Computed properties of Pd12Al3Cd (Im-3m)

Pd12Al3Cd was modelled from Pd3In (Pm-3m) by replacing In by Cd, then replacing 75% of the Cd by Al in an ordered pattern.

How was it computed?
r2SCAN: meta-GGA DFT (VASP), gave the structure
PBEsol: plane-wave DFT (VASP), relaxed for itself
PET-OMat-S: machine-learned potential, relaxed for itself
mBEEF: meta-GGA DFT (VASP), relaxed for itself

Computing times, on virtual CPUs of a shared Intel Xeon server
Method | k-points | One run
r2SCAN (VASP) | 5×5×5 | 4 min on 1 CPU
PBEsol (VASP) | 5×5×5 | 1.8 min on 1 CPU
LAK (VASP) | 5×5×5 | 6 min on 1 CPU
mBEEF (VASP) | 5×5×5 | 2 min on 2 CPUs
PET-OMat-S | n/a | under 1 s on 1 CPU
One run is the wall time to compute the 16-atom cell from scratch, at fixed geometry with those k-points, plus any analysis of its bands, orbitals and charges, which differs between methods.

A machine-learned potential finds that this structure, once disturbed, distorts and gains at least 11 meV per atom. mBEEF is a meta-GGA that was fitted to molecules, solids and adsorption together. The density of states is a broadened average over interpolated bands, and can be 20% or more from the value at the Fermi level itself.

Where are the atoms?
data_Pd12Al3Cd
_symmetry_space_group_name_H-M 'Im-3m'
_symmetry_Int_Tables_number 229
_cell_length_a 7.813
_cell_length_b 7.813
_cell_length_c 7.813
_cell_angle_alpha 90
_cell_angle_beta 90
_cell_angle_gamma 90
loop_
_atom_site_label
_atom_site_fract_x
_atom_site_fract_y
_atom_site_fract_z
Pd1 0 0.254 0.254
Al1 0 0 0.5
Cd1 0 0 0

What does the calculation predict?
Property | r2SCAN | PBEsol | PET-OMat-S | mBEEF
Formation energy (eV/atom) | −0.518 | −0.525 | −0.521 | −0.589
Volume per atom (Å³) | 14.91 | 14.57 | 15.24 | 14.61
Density of states within 0.4 eV of E_F (states/eV per atom) | 0.74 | 0.78 | n/a | 0.74

It has no band gap in r2SCAN, and the states at the Fermi level are mainly Pd d.

What is known of its stability?
At 0 K, PET-OMat-S finds it unstable, with imaginary vibration at the zone centre (down to 51i cm⁻¹).